Relaxed structures: YScNb3C4

Biaxial strain was applied to YScNb3C4 in the (001) plane. Positive strain is tensile. Indices refer to the conventional cell of the ordered crystal (Cm). The atoms and the rest of the lattice relaxed, so that the only stress is the imposed one.

YScNb3C4 (Cm), relaxed in HSE06:
{"group": "Cm", "cell": {"a": 10.611, "b": 3.191, "c": 8.056, "beta": 118.01}, "sites": [["C", "2a", 0.1047, 0.5, 0.905], ["C", "2a", 0.2064, 0, 0.2885], ["C", "2a", 0.3043, 0.5, 0.7158], ["C", "2a", 0.3908, 0, 0.0861], ["Nb", "2a", 0.2136, 0, 0.8218], ["Nb", "2a", 0.2838, 0.5, 0.1739], ["Nb", "2a", 0.4992, 0.5, 0.9974], ["Sc", "2a", 0.3988, 0, 0.614], ["Y", "2a", 0.0985, 0.5, 0.3976]]}

YScNb3C4 (Cm), -2.4% biaxial strain in the (001) plane, relaxed in r2SCAN:
{"group": "Cm", "cell": {"a": 10.408, "b": 3.132, "c": 8.156, "beta": 117.35}, "sites": [["C", "2a", 0.104, 0.5, 0.9049], ["C", "2a", 0.2075, 0, 0.2913], ["C", "2a", 0.3042, 0.5, 0.7138], ["C", "2a", 0.3917, 0, 0.0861], ["Nb", "2a", 0.2125, 0, 0.8211], ["Nb", "2a", 0.284, 0.5, 0.1735], ["Nb", "2a", 0.4987, 0.5, 0.9969], ["Sc", "2a", 0.4006, 0, 0.6131], ["Y", "2a", 0.0968, 0.5, 0.3994]]}

YScNb3C4 (Cm), -2.4% biaxial strain in the (001) plane, relaxed in PBEsol:
{"group": "Cm", "cell": {"a": 10.317, "b": 3.104, "c": 8.1, "beta": 117.52}, "sites": [["C", "2a", 0.1079, 0.5, 0.9132], ["C", "2a", 0.1958, 0, 0.2867], ["C", "2a", 0.2931, 0.5, 0.7083], ["C", "2a", 0.3964, 0, 0.0959], ["Nb", "2a", 0.0007, 0, 0.0023], ["Nb", "2a", 0.2153, 0, 0.8263], ["Nb", "2a", 0.2878, 0.5, 0.1794], ["Sc", "2a", 0.0997, 0.5, 0.3876], ["Y", "2a", 0.4033, 0, 0.6002]]}

YScNb3C4 (Cm), -2.4% biaxial strain in the (001) plane, relaxed in HSE06:
{"group": "Cm", "cell": {"a": 10.356, "b": 3.115, "c": 8.118, "beta": 117.33}, "sites": [["C", "2a", 0.1042, 0.5, 0.905], ["C", "2a", 0.2069, 0, 0.2902], ["C", "2a", 0.304, 0.5, 0.7142], ["C", "2a", 0.3917, 0, 0.0864], ["Nb", "2a", 0.2128, 0, 0.8216], ["Nb", "2a", 0.2839, 0.5, 0.173], ["Nb", "2a", 0.4989, 0.5, 0.9974], ["Sc", "2a", 0.4008, 0, 0.6134], ["Y", "2a", 0.0967, 0.5, 0.3989]]}

YScNb3C4 (Cm), -1.2% biaxial strain in the (001) plane, relaxed in r2SCAN:
{"group": "Cm", "cell": {"a": 10.537, "b": 3.17, "c": 8.121, "beta": 117.67}, "sites": [["C", "2a", 0.1087, 0.5, 0.914], ["C", "2a", 0.1957, 0, 0.2853], ["C", "2a", 0.2929, 0.5, 0.7097], ["C", "2a", 0.3957, 0, 0.0951], ["Nb", "2a", 0.0011, 0, 0.003], ["Nb", "2a", 0.216, 0, 0.8259], ["Nb", "2a", 0.2871, 0.5, 0.1789], ["Sc", "2a", 0.1004, 0.5, 0.3867], ["Y", "2a", 0.4024, 0, 0.6013]]}

YScNb3C4 (Cm), -1.2% biaxial strain in the (001) plane, relaxed in PBEsol:
{"group": "Cm", "cell": {"a": 10.444, "b": 3.142, "c": 8.06, "beta": 117.78}, "sites": [["C", "2a", 0.1038, 0.5, 0.9041], ["C", "2a", 0.2065, 0, 0.2907], ["C", "2a", 0.3043, 0.5, 0.7141], ["C", "2a", 0.3918, 0, 0.0868], ["Nb", "2a", 0.2124, 0, 0.8205], ["Nb", "2a", 0.2848, 0.5, 0.1743], ["Nb", "2a", 0.4995, 0.5, 0.9977], ["Sc", "2a", 0.3994, 0, 0.6126], ["Y", "2a", 0.0975, 0.5, 0.3992]]}

YScNb3C4 (Cm), -1.2% biaxial strain in the (001) plane, relaxed in HSE06:
{"group": "Cm", "cell": {"a": 10.483, "b": 3.153, "c": 8.084, "beta": 117.66}, "sites": [["C", "2a", 0.1088, 0.5, 0.9139], ["C", "2a", 0.1958, 0, 0.2849], ["C", "2a", 0.2934, 0.5, 0.7107], ["C", "2a", 0.3955, 0, 0.0949], ["Nb", "2a", 0.0009, 0, 0.0026], ["Nb", "2a", 0.2161, 0, 0.8265], ["Nb", "2a", 0.2868, 0.5, 0.1783], ["Sc", "2a", 0.1002, 0.5, 0.3863], ["Y", "2a", 0.4024, 0, 0.6017]]}

YScNb3C4 (Cm), +1.2% biaxial strain in the (001) plane, relaxed in r2SCAN:
{"group": "Cm", "cell": {"a": 10.793, "b": 3.247, "c": 8.068, "beta": 118.38}, "sites": [["C", "2a", 0.1045, 0.5, 0.9046], ["C", "2a", 0.2066, 0, 0.2886], ["C", "2a", 0.3047, 0.5, 0.7163], ["C", "2a", 0.3907, 0, 0.0861], ["Nb", "2a", 0.2138, 0, 0.8212], ["Nb", "2a", 0.2837, 0.5, 0.1752], ["Nb", "2a", 0.4992, 0.5, 0.9969], ["Sc", "2a", 0.3975, 0, 0.6137], ["Y", "2a", 0.0994, 0.5, 0.3975]]}

YScNb3C4 (Cm), +1.2% biaxial strain in the (001) plane, relaxed in PBEsol:
{"group": "Cm", "cell": {"a": 10.698, "b": 3.219, "c": 7.995, "beta": 118.36}, "sites": [["C", "2a", 0.1041, 0.5, 0.9038], ["C", "2a", 0.2061, 0, 0.289], ["C", "2a", 0.3045, 0.5, 0.7156], ["C", "2a", 0.3913, 0, 0.087], ["Nb", "2a", 0.2131, 0, 0.8205], ["Nb", "2a", 0.2847, 0.5, 0.1754], ["Nb", "2a", 0.4997, 0.5, 0.9977], ["Sc", "2a", 0.3973, 0, 0.613], ["Y", "2a", 0.0993, 0.5, 0.3981]]}

YScNb3C4 (Cm), +1.2% biaxial strain in the (001) plane, relaxed in HSE06:
{"group": "Cm", "cell": {"a": 10.738, "b": 3.23, "c": 8.032, "beta": 118.37}, "sites": [["C", "2a", 0.1048, 0.5, 0.9048], ["C", "2a", 0.2062, 0, 0.2878], ["C", "2a", 0.3045, 0.5, 0.7166], ["C", "2a", 0.3905, 0, 0.0861], ["Nb", "2a", 0.2141, 0, 0.8219], ["Nb", "2a", 0.2835, 0.5, 0.1744], ["Nb", "2a", 0.4994, 0.5, 0.9973], ["Sc", "2a", 0.3977, 0, 0.6141], ["Y", "2a", 0.0993, 0.5, 0.397]]}

YScNb3C4 (Cm), +2.4% biaxial strain in the (001) plane, relaxed in r2SCAN:
{"group": "Cm", "cell": {"a": 10.921, "b": 3.286, "c": 8.047, "beta": 118.76}, "sites": [["C", "2a", 0.1096, 0.5, 0.9137], ["C", "2a", 0.1951, 0, 0.2829], ["C", "2a", 0.2937, 0.5, 0.7122], ["C", "2a", 0.3954, 0, 0.0957], ["Nb", "2a", 0.0006, 0, 0.0032], ["Nb", "2a", 0.2166, 0, 0.8243], ["Nb", "2a", 0.2856, 0.5, 0.1787], ["Sc", "2a", 0.1036, 0.5, 0.3863], ["Y", "2a", 0.3998, 0, 0.603]]}

YScNb3C4 (Cm), +2.4% biaxial strain in the (001) plane, relaxed in PBEsol:
{"group": "Cm", "cell": {"a": 10.825, "b": 3.257, "c": 7.969, "beta": 118.68}, "sites": [["C", "2a", 0.1042, 0.5, 0.9035], ["C", "2a", 0.2058, 0, 0.2882], ["C", "2a", 0.3046, 0.5, 0.7164], ["C", "2a", 0.3911, 0, 0.0872], ["Nb", "2a", 0.2135, 0, 0.8205], ["Nb", "2a", 0.2845, 0.5, 0.1759], ["Nb", "2a", 0.4999, 0.5, 0.9976], ["Sc", "2a", 0.3962, 0, 0.6131], ["Y", "2a", 0.1002, 0.5, 0.3975]]}

YScNb3C4 (Cm), +2.4% biaxial strain in the (001) plane, relaxed in HSE06:
{"group": "Cm", "cell": {"a": 10.866, "b": 3.268, "c": 8.012, "beta": 118.74}, "sites": [["C", "2a", 0.1049, 0.5, 0.9045], ["C", "2a", 0.2059, 0, 0.287], ["C", "2a", 0.3048, 0.5, 0.7173], ["C", "2a", 0.3902, 0, 0.0863], ["Nb", "2a", 0.2147, 0, 0.8221], ["Nb", "2a", 0.2831, 0.5, 0.1749], ["Nb", "2a", 0.4996, 0.5, 0.9972], ["Sc", "2a", 0.3966, 0, 0.6141], ["Y", "2a", 0.1002, 0.5, 0.3965]]}

YScNb3C4 (Cm), +2.4% biaxial strain in the (001) plane, other dimensions held, relaxed in r2SCAN:
{"group": "Cm", "cell": {"a": 10.921, "b": 3.286, "c": 8.136, "beta": 118.59}, "sites": [["C", "2a", 0.1097, 0.5, 0.9145], ["C", "2a", 0.1954, 0, 0.2825], ["C", "2a", 0.2936, 0.5, 0.7131], ["C", "2a", 0.3951, 0, 0.0946], ["Nb", "2a", 0.0009, 0, 0.0033], ["Nb", "2a", 0.2173, 0, 0.826], ["Nb", "2a", 0.2853, 0.5, 0.1776], ["Sc", "2a", 0.103, 0.5, 0.3841], ["Y", "2a", 0.3997, 0, 0.6041]]}

YScNb3C4 (Cm), +2.4% biaxial strain in the (001) plane, other dimensions held, relaxed in PBEsol:
{"group": "Cm", "cell": {"a": 10.825, "b": 3.257, "c": 8.068, "beta": 118.63}, "sites": [["C", "2a", 0.109, 0.5, 0.9136], ["C", "2a", 0.1959, 0, 0.2832], ["C", "2a", 0.2938, 0.5, 0.7126], ["C", "2a", 0.3956, 0, 0.0954], ["Nb", "2a", 0.0004, 0, 0.0026], ["Nb", "2a", 0.2161, 0, 0.8258], ["Nb", "2a", 0.2862, 0.5, 0.1784], ["Sc", "2a", 0.1034, 0.5, 0.3847], ["Y", "2a", 0.3996, 0, 0.6038]]}

YScNb3C4 (Cm), +2.4% biaxial strain in the (001) plane, other dimensions held, relaxed in HSE06:
{"group": "Cm", "cell": {"a": 10.866, "b": 3.268, "c": 8.099, "beta": 118.58}, "sites": [["C", "2a", 0.1051, 0.5, 0.9055], ["C", "2a", 0.206, 0, 0.2861], ["C", "2a", 0.3046, 0.5, 0.7178], ["C", "2a", 0.3901, 0, 0.0855], ["Nb", "2a", 0.215, 0, 0.8231], ["Nb", "2a", 0.2825, 0.5, 0.1732], ["Nb", "2a", 0.4993, 0.5, 0.9971], ["Sc", "2a", 0.3973, 0, 0.6163], ["Y", "2a", 0.1003, 0.5, 0.3954]]}
